Relaxed structures: W2MoS5Se

Sheets with different numbers of (001) layers were taken from layered W2MoS5Se, stacked as in the bulk. Indices refer to the conventional cell of the ordered crystal (Cm). Each sheet stands free in vacuum, and its atoms and in-plane lattice relaxed.

W2MoS5Se (Cm), relaxed in PBE+D3(BJ) (VASP):
{"group": "Cm", "cell": {"a": 5.501, "b": 9.529, "c": 6.357, "beta": 106.68}, "sites": [["Mo", "2a", 0.0038, 0, 0.0012], ["S", "2a", 0.2511, 0.5, 0.2534], ["S", "4b", 0.0818, 0.1668, 0.7445], ["S", "4b", 0.2522, 0.1673, 0.2588], ["Se", "2a", 0.0737, 0.5, 0.7176], ["W", "4b", 0.4986, 0.1682, 0.0014]]}

A sheet of W2MoS5Se (Cm), 1 layer, relaxed in PBE+D3(BJ) (VASP):
9
Lattice="5.5028 0 0 -2.7514 4.7664 0 0 0 16.2958" pbc="T T F"
Se 3.66 0 6.489
S 0.91 1.59 6.664
S 3.661 3.176 6.664
Mo 1.812 0 8.225
W -0.916 1.602 8.228
W 1.835 3.164 8.228
S 3.663 0 9.768
S 0.91 1.59 9.8
S 3.661 3.176 9.8

A sheet of W2MoS5Se (Cm), 2 layers, relaxed in PBE+D3(BJ) (VASP):
18
Lattice="5.5018 0 0 -2.7509 4.7653 0 0 0 22.3863" pbc="T T F"
Se 3.66 0 6.475
S 0.912 1.591 6.65
S 3.663 3.175 6.65
Mo 1.812 0 8.211
W -0.914 1.601 8.214
W 1.837 3.165 8.214
S 3.66 0 9.751
S 0.913 1.594 9.782
S 3.664 3.172 9.782
Se 5.482 0 12.604
S 2.734 1.589 12.768
S -0.017 3.176 12.768
Mo 3.633 0 14.331
W 0.91 1.604 14.332
W 3.661 3.161 14.332
S 5.487 0 15.871
S 2.734 1.59 15.905
S -0.017 3.175 15.905
